Computed properties of MgGeS3 (C2/c)

This crystal was built from MgSiO3 (C2/c) by replacing O by S, then replacing Si by Ge.

r2SCAN: meta-GGA DFT (VASP), gave the structure
HSE06: hybrid DFT (VASP), at the r2SCAN geometry
PBEsol: plane-wave DFT (GPAW), relaxed for itself

Computing times, on virtual CPUs of a shared AMD EPYC server
Method | k-points | One run
r2SCAN (VASP) | 3×3×4 | not given
r2SCAN (GPAW) | 3×3×4 | 9 min on 8 CPUs
PBEsol (GPAW) | 3×3×4 | 7.8 min on 2 CPUs
SCAN (VASP) | 3×3×4 | not given
TASK (VASP) | 3×3×4 | not given
r2SCAN0 (VASP) | 2×2×2 | not given
HSE06 (VASP) | 2×2×3 | not given
One run is the wall time to compute the 20-atom cell from scratch, at fixed geometry with those k-points, plus any analysis of its bands, orbitals and charges, which differs between methods. Semilocal runs correct the energies, forces and stresses of HSE06 (VASP) for a coarse k-mesh, and a single run's time leaves them out.

The formation energy's elemental references include the S8 molecule. The HSE06 k-mesh is coarse, which can put its gap about 0.05 eV off.

Monoclinic, C2/c (No. 15), with a = 12.031 Å, b = 11.194 Å, c = 6.350 Å, β = 102.9°
S 8f (0.1292, 0.7498, 0.116), 8f (0.1112, 0.0860, 0.141), 8f (0.1333, 0.4254, 0.093)
Mg 4e (0, 0.1023, 3/4), 4e (0, 0.2697, 1/4)
Ge 8f (0.2999, 0.0897, 0.213)

At 0 K, the machine-learned potential MACE-MPA-0 finds no imaginary vibration in a supercell of 40 atoms.

Property | Method and value
Band gap (eV) | r2SCAN gives 1.84, HSE06 gives 2.51, PBEsol gives 1.37
Formation energy (eV/atom) | r2SCAN gives −0.871, PBEsol gives −0.758
Volume per atom (Å³) | r2SCAN gives 20.84, PBEsol gives 20.64
Harmonic-mean electron mass (m_e) | r2SCAN gives 0.386, PBEsol gives 0.305
Harmonic-mean hole mass (m_e) | r2SCAN gives 1.15, PBEsol gives 1.19

In r2SCAN the gap is indirect; the valence edge is mainly S p; the conduction edge is mainly S p, Ge s and S s. TASK in the program VASP disagrees on the harmonic-mean electron mass, giving 0.728 m_e. r2SCAN0 typically makes a semiconductor's gap 0.7 eV too wide. The hybrid r2SCAN0 in the program VASP disagrees on the band gap, giving 3.44 eV.